Relaxed structures: NaAgB2Te4

In NaAgB2Te4, every Ag atom was replaced by Cu or Au. Each began in the structure of NaAgB2Te4, and the atoms and the lattice relaxed within its symmetry.

NaAgB2Te4 (I422), unstable to distortion according to a learned potential, relaxed in PBEsol (GPAW):
{"group": "I422", "cell": {"a": 7.691, "c": 6.027}, "sites": [["Ag", "2a", 0, 0, 0], ["B", "4c", 0, 0.5, 0], ["Na", "2b", 0, 0, 0.5], ["Te", "8j", 0.157, 0.343, 0.25]]}

NaAuB2Te4 (I422), held on the lattice of NaAgB2Te4, relaxed in PBEsol (GPAW):
{"group": "I422", "cell": {"a": 7.691, "c": 6.027}, "sites": [["Au", "2a", 0, 0, 0], ["B", "4c", 0, 0.5, 0], ["Na", "2b", 0, 0, 0.5], ["Te", "8j", 0.157, 0.343, 0.25]]}
